Na4Ni3ZnF12 (Im-3m)

The starting structure is that of K4MgCu3F12 (Im-3m), with Cu replaced by Ni, K replaced by Na, and Mg replaced by Zn.

Method
VASP relaxed the atoms and the lattice in PBE+U, with PBE PAW potentials (F, Na_pv, Ni_pv, Zn), a 520 eV cutoff, Gaussian smearing of 0.05 eV, U = 6.2 eV on Ni d and 4×4×4 k-points along the computed cell's own vectors. r2SCAN was run once at that geometry, with no U, from the same starting spins. The spins are collinear and spin–orbit coupling is left out, so no moment has an orbital part. An atom's moment is the part within a sphere round it, so the atoms' moments needn't add up to the cell's. In a test, such moments on V to Ni lay typically 0.2 to 0.4 μB from measured ordered moments. In a test, a search of spin orders like the one below ended with antiparallel spins for three in four known antiferromagnets, and with parallel ones for seven in eight ferromagnets.

Computing times, on virtual CPUs of a shared server
Method | k-points | Work | Runs | Total CPU time
PBE+U (VASP) | 4×4×4 | 1 cell of 20 atoms, relaxed | 4 | 92 min
r2SCAN (VASP) | 4×4×4 | 1 cell of 20 atoms, fixed geometry | 1 | 1.7 h
A total includes any relaxation, mostly from another method's geometry, and further runs for band edges, spin states, other properties or references, whose cells and meshes can differ.

A machine-learned potential finds that the relaxed structure, once disturbed, distorts and gains about 52 meV per atom or more. The PBE+U formation energy is against the pure elements, each relaxed by the same method but with no U on Ni. It includes the fitted corrections of Wang et al. (2021) that the Materials Project uses: −0.462 eV for each F and −2.541 eV for each Ni. In a test on known compounds, such values lay typically 0.05 eV per atom from measured enthalpies, and over 0.18 in one case of ten. It doesn't show whether the crystal is stable against other compounds.

Structure
The crystal is cubic (Im-3m). Its 20-atom cell in JSON:
{"lattice_angstrom": [[-4.0016, 4.0016, 4.0016], [4.0016, -4.0016, 4.0016], [4.0016, 4.0016, -4.0016]], "species": ["F", "F", "F", "F", "F", "F", "F", "F", "F", "F", "F", "F", "Na", "Na", "Na", "Na", "Ni", "Ni", "Ni", "Zn"], "fractional": [[0.25, 0.5, 0.75], [0.252, 0.252, 0.0], [0.0, 0.748, 0.748], [0.0, 0.252, 0.252], [0.252, 0.0, 0.252], [0.748, 0.748, 0.0], [0.748, 0.0, 0.748], [0.75, 0.5, 0.25], [0.5, 0.75, 0.25], [0.5, 0.25, 0.75], [0.75, 0.25, 0.5], [0.25, 0.75, 0.5], [0.5, 0.5, 0.5], [0.0, 0.5, 0.0], [0.5, 0.0, 0.0], [0.0, 0.0, 0.5], [0.5, 0.5, 0.0], [0.0, 0.5, 0.5], [0.5, 0.0, 0.5], [0.0, 0.0, 0.0]]}

Spin moments in μB, in the same order of atoms:
PBE+U: 0.04 0.02 0.02 0.02 −0.02 0.02 −0.02 0.04 0.00 0.00 0.00 0.00 0.00 0.00 0.00 0.00 1.84 1.84 −1.82 0.01
r2SCAN: 0.06 0.03 0.03 0.03 −0.03 0.03 −0.03 0.06 0.00 0.00 0.00 0.00 0.00 0.00 0.00 0.00 1.75 1.75 −1.73 0.01

Results
Net spin moment of the 20-atom cell: PBE+U gives 2.00 μB, r2SCAN gives 2.01 μB
Formation energy: PBE+U gives −2.603 eV/atom
Volume: PBE+U gives 12.82 Å³ per atom

In PBE+U the state given has antiparallel spins that don't cancel, and a gap at the computed k-points. Its spins started with sizes of 3 μB on Ni. The crystal was first relaxed from a start with parallel spins, and one other pattern of signs was then tried at that geometry. That lay 25 meV per atom of Ni below the first state, so it was relaxed in its turn and is the one given. The first had parallel spins, with a net moment of 6.00 μB for this cell. An order that wasn't tried may lie lower. The relaxation kept the symmetry of the atoms and their starting spins. Any distortions of under 0.02 Å were then averaged out.